Relaxed structures: Ti2CN

One point defect at a time was put into Ti2CN: Ti vacancy (next to 6 C); Ti vacancy (next to 3 C and 3 N). The perfect cell has 32 atoms. Its lattice was held, and the atoms relaxed.

Ti2CN (R-3m), relaxed in PBE (Quantum ESPRESSO):
{"group": "R-3m", "cell": {"a": 3.034, "c": 29.736}, "sites": [["C", "6c", 0, 0, 0.376], ["N", "6c", 0, 0, 0.1261], ["Ti", "3a", 0, 0, 0], ["Ti", "3b", 0, 0, 0.5], ["Ti", "6c", 0, 0, 0.2503]]}

A neutral Ti vacancy (next to 6 C) in Ti2CN (R-3m), 32-atom cell, relaxed in PBE (Quantum ESPRESSO):
{"group": "R-3m", "cell": {"a": 6.068, "c": 29.736}, "sites": [["C", "6c", 0, 0, 0.3753], ["C", "18h", 0.0066, 0.5033, 0.3775], ["N", "6c", 0, 0, 0.126], ["N", "18h", 0.0006, 0.5003, 0.1272], ["Ti", "3b", 0, 0, 0.5], ["Ti", "6c", 0, 0, 0.2507], ["Ti", "9d", 0, 0.5, 0.5], ["Ti", "9e", 0, 0.5, 0], ["Ti", "18h", 0.0066, 0.5033, 0.7477]]}

A neutral Ti vacancy (next to 3 C and 3 N) in Ti2CN (R-3m), 32-atom cell, relaxed in PBE (Quantum ESPRESSO):
{"group": "R3m", "cell": {"a": 6.068, "c": 29.736}, "sites": [["C", "3a", 0, 0, 0.3761], ["C", "3a", 0, 0, 0.6243], ["C", "9b", 0.0001, 0.5, 0.6236], ["C", "9b", 0.1698, 0.3396, 0.7087], ["N", "3a", 0, 0, 0.1253], ["N", "3a", 0, 0, 0.8729], ["N", "9b", 0.0028, 0.5014, 0.8739], ["N", "9b", 0.011, 0.5055, 0.1293], ["Ti", "3a", 0, 0, 0.2507], ["Ti", "3a", 0, 0, 0.5], ["Ti", "3a", 0, 0, 0.9995], ["Ti", "9b", 0.0006, 0.5003, 0.2508], ["Ti", "9b", 0.0046, 0.5023, 0.7485], ["Ti", "9b", 0.0082, 0.5041, 0.4974], ["Ti", "9b", 0.1687, 0.3374, 0.3349]]}
